Relaxed structures: ScAgTiS4

In ScAgTiS4, one Ti atom in 4 was replaced by Ga or Sb. All runs used one cell of 28 atoms, in which the atoms and the lattice relaxed.

ScAgTiS4 (Imma), relaxed in r2SCAN+D3(BJ)-ATM (our DFT code):
{"group": "Imma", "cell": {"a": 7.25, "b": 7.53, "c": 10.452}, "sites": [["Ag", "4e", 0, 0.25, 0.6311], ["S", "8h", 0, 0.0295, 0.2462], ["S", "8i", 0.2371, 0.25, 0.0184], ["Sc", "4a", 0, 0, 0], ["Ti", "4c", 0.25, 0.25, 0.25]]}

ScAgTiS4 (Imma), relaxed in HSE06 (our DFT code):
{"group": "Imma", "cell": {"a": 7.274, "b": 7.559, "c": 10.537}, "sites": [["Ag", "4e", 0, 0.25, 0.6296], ["S", "8h", 0, 0.0313, 0.2455], ["S", "8i", 0.2359, 0.25, 0.021], ["Sc", "4a", 0, 0, 0], ["Ti", "4c", 0.25, 0.25, 0.25]]}

ScAgTiS4 (Imma), relaxed in B3LYP (our DFT code):
{"group": "Imma", "cell": {"a": 7.394, "b": 7.658, "c": 10.688}, "sites": [["Ag", "4e", 0, 0.25, 0.628], ["S", "8h", 0, 0.0324, 0.2445], ["S", "8i", 0.2336, 0.25, 0.0217], ["Sc", "4a", 0, 0, 0], ["Ti", "4c", 0.25, 0.25, 0.25]]}

ScAgTiS4 (Imma), relaxed in AM05 (SIESTA):
{"group": "Imma", "cell": {"a": 7.212, "b": 7.54, "c": 10.42}, "sites": [["Ag", "4e", 0, 0.25, 0.6312], ["S", "8h", 0, 0.0297, 0.2465], ["S", "8i", 0.2364, 0.25, 0.0183], ["Sc", "4a", 0, 0, 0], ["Ti", "4c", 0.25, 0.25, 0.25]]}

Ga substituting for Ti in ScAgTiS4 (Imma), 1 in 4, relaxed in r2SCAN (our DFT code):
{"group": "P2/m", "cell": {"a": 7.322, "b": 7.536, "c": 10.488, "beta": 90.47}, "sites": [["Ag", "2m", 0.2545, 0, 0.6224], ["Ag", "2n", 0.2548, 0.5, 0.8807], ["Ga", "1d", 0.5, 0, 0], ["S", "2m", 0.0115, 0, 0.2335], ["S", "2m", 0.4813, 0, 0.2318], ["S", "2n", 0.0095, 0.5, 0.2699], ["S", "2n", 0.4846, 0.5, 0.2692], ["S", "4o", 0.2451, 0.2217, 0.0054], ["S", "4o", 0.2501, 0.2798, 0.4968], ["Sc", "4o", 0.2466, 0.2498, 0.2494], ["Ti", "1a", 0, 0, 0], ["Ti", "1f", 0, 0.5, 0.5], ["Ti", "1h", 0.5, 0.5, 0.5]]}

Ga substituting for Ti in ScAgTiS4 (Imma), 1 in 4, relaxed in PBEsol (our DFT code):
{"group": "P2/m", "cell": {"a": 7.249, "b": 7.446, "c": 10.357, "beta": 90.66}, "sites": [["Ag", "2m", 0.2547, 0, 0.6226], ["Ag", "2n", 0.2574, 0.5, 0.8811], ["Ga", "1d", 0.5, 0, 0], ["S", "2m", 0.0093, 0, 0.2345], ["S", "2m", 0.4806, 0, 0.2336], ["S", "2n", 0.0064, 0.5, 0.2689], ["S", "2n", 0.4847, 0.5, 0.2682], ["S", "4o", 0.2442, 0.2231, 0.0052], ["S", "4o", 0.2502, 0.2787, 0.4983], ["Sc", "4o", 0.2448, 0.2505, 0.2504], ["Ti", "1a", 0, 0, 0], ["Ti", "1f", 0, 0.5, 0.5], ["Ti", "1h", 0.5, 0.5, 0.5]]}

Ga substituting for Ti in ScAgTiS4 (Imma), 1 in 4, relaxed in r2SCAN+D3(BJ)-ATM (our DFT code):
{"group": "P2/m", "cell": {"a": 7.285, "b": 7.506, "c": 10.448, "beta": 90.46}, "sites": [["Ag", "2m", 0.2545, 0, 0.6217], ["Ag", "2n", 0.2552, 0.5, 0.8812], ["Ga", "1d", 0.5, 0, 0], ["S", "2m", 0.0108, 0, 0.2338], ["S", "2m", 0.4819, 0, 0.2321], ["S", "2n", 0.0087, 0.5, 0.2695], ["S", "2n", 0.4851, 0.5, 0.2689], ["S", "4o", 0.2453, 0.222, 0.0052], ["S", "4o", 0.2501, 0.2792, 0.4968], ["Sc", "4o", 0.2466, 0.2498, 0.2494], ["Ti", "1a", 0, 0, 0], ["Ti", "1f", 0, 0.5, 0.5], ["Ti", "1h", 0.5, 0.5, 0.5]]}

Ga substituting for Ti in ScAgTiS4 (Imma), 1 in 4, relaxed in HSE06 (our DFT code):
{"group": "P2/m", "cell": {"a": 7.316, "b": 7.564, "c": 10.481, "beta": 90.48}, "sites": [["Ag", "2m", 0.2551, 0, 0.6227], ["Ag", "2n", 0.2534, 0.5, 0.8815], ["Ga", "1d", 0.5, 0, 0], ["S", "2m", 0.0125, 0, 0.2324], ["S", "2m", 0.4796, 0, 0.2309], ["S", "2n", 0.011, 0.5, 0.2713], ["S", "2n", 0.4837, 0.5, 0.2703], ["S", "4o", 0.2443, 0.2197, 0.0053], ["S", "4o", 0.2502, 0.2821, 0.4968], ["Sc", "4o", 0.2467, 0.2497, 0.2491], ["Ti", "1a", 0, 0, 0], ["Ti", "1f", 0, 0.5, 0.5], ["Ti", "1h", 0.5, 0.5, 0.5]]}

Ga substituting for Ti in ScAgTiS4 (Imma), 1 in 4, relaxed in AM05 (SIESTA):
{"group": "P2/m", "cell": {"a": 7.28, "b": 7.504, "c": 10.419, "beta": 90.67}, "sites": [["Ag", "2m", 0.2549, 0, 0.6225], ["Ag", "2n", 0.2574, 0.5, 0.881], ["Ga", "1d", 0.5, 0, 0], ["S", "2m", 0.0104, 0, 0.2339], ["S", "2m", 0.4784, 0, 0.234], ["S", "2n", 0.0078, 0.5, 0.2696], ["S", "2n", 0.4829, 0.5, 0.2688], ["S", "4o", 0.2435, 0.2225, 0.0059], ["S", "4o", 0.2502, 0.2798, 0.4976], ["Sc", "4o", 0.2444, 0.2504, 0.2503], ["Ti", "1a", 0, 0, 0], ["Ti", "1f", 0, 0.5, 0.5], ["Ti", "1h", 0.5, 0.5, 0.5]]}

Sb substituting for Ti in ScAgTiS4 (Imma), 1 in 4, spin-polarized, relaxed in r2SCAN (our DFT code):
{"group": "P2/m", "cell": {"a": 7.413, "b": 7.547, "c": 10.574, "beta": 91.04}, "sites": [["Ag", "2m", 0.2462, 0, 0.6214], ["Ag", "2n", 0.2643, 0.5, 0.8734], ["S", "2m", 0.0103, 0, 0.2312], ["S", "2m", 0.4755, 0, 0.2455], ["S", "2n", 0.0069, 0.5, 0.271], ["S", "2n", 0.4776, 0.5, 0.2706], ["S", "4o", 0.2372, 0.228, 0.0069], ["S", "4o", 0.2496, 0.2817, 0.4982], ["Sb", "1d", 0.5, 0, 0], ["Sc", "4o", 0.2407, 0.2512, 0.2556], ["Ti", "1a", 0, 0, 0], ["Ti", "1f", 0, 0.5, 0.5], ["Ti", "1h", 0.5, 0.5, 0.5]]}

Sb substituting for Ti in ScAgTiS4 (Imma), 1 in 4, spin-polarized, relaxed in PBEsol (our DFT code):
{"group": "P2/m", "cell": {"a": 7.335, "b": 7.457, "c": 10.439, "beta": 91.31}, "sites": [["Ag", "2m", 0.2471, 0, 0.6216], ["Ag", "2n", 0.2661, 0.5, 0.874], ["S", "2m", 0.0075, 0, 0.2323], ["S", "2m", 0.4737, 0, 0.2489], ["S", "2n", 0.0037, 0.5, 0.2701], ["S", "2n", 0.478, 0.5, 0.2694], ["S", "4o", 0.2349, 0.2308, 0.0071], ["S", "4o", 0.2497, 0.2808, 0.4998], ["Sb", "1d", 0.5, 0, 0], ["Sc", "4o", 0.239, 0.2515, 0.2562], ["Ti", "1a", 0, 0, 0], ["Ti", "1f", 0, 0.5, 0.5], ["Ti", "1h", 0.5, 0.5, 0.5]]}

Sb substituting for Ti in ScAgTiS4 (Imma), 1 in 4, spin-polarized, relaxed in r2SCAN+D3(BJ)-ATM (our DFT code):
{"group": "P2/m", "cell": {"a": 7.382, "b": 7.516, "c": 10.523, "beta": 91.09}, "sites": [["Ag", "2m", 0.246, 0, 0.6207], ["Ag", "2n", 0.2654, 0.5, 0.874], ["S", "2m", 0.0096, 0, 0.2317], ["S", "2m", 0.4757, 0, 0.246], ["S", "2n", 0.0061, 0.5, 0.2703], ["S", "2n", 0.4777, 0.5, 0.2702], ["S", "4o", 0.2372, 0.2284, 0.0068], ["S", "4o", 0.2496, 0.2814, 0.4985], ["Sb", "1d", 0.5, 0, 0], ["Sc", "4o", 0.2404, 0.2512, 0.2556], ["Ti", "1a", 0, 0, 0], ["Ti", "1f", 0, 0.5, 0.5], ["Ti", "1h", 0.5, 0.5, 0.5]]}

Sb substituting for Ti in ScAgTiS4 (Imma), 1 in 4, spin-polarized, relaxed in AM05 (SIESTA):
{"group": "P2/m", "cell": {"a": 7.374, "b": 7.514, "c": 10.505, "beta": 91.45}, "sites": [["Ag", "2m", 0.247, 0, 0.6218], ["Ag", "2n", 0.2673, 0.5, 0.8733], ["S", "2m", 0.0081, 0, 0.2315], ["S", "2m", 0.4704, 0, 0.2502], ["S", "2n", 0.0047, 0.5, 0.271], ["S", "2n", 0.4754, 0.5, 0.2701], ["S", "4o", 0.2328, 0.231, 0.0083], ["S", "4o", 0.2497, 0.282, 0.4993], ["Sb", "1d", 0.5, 0, 0], ["Sc", "4o", 0.238, 0.2512, 0.2566], ["Ti", "1a", 0, 0, 0], ["Ti", "1f", 0, 0.5, 0.5], ["Ti", "1h", 0.5, 0.5, 0.5]]}
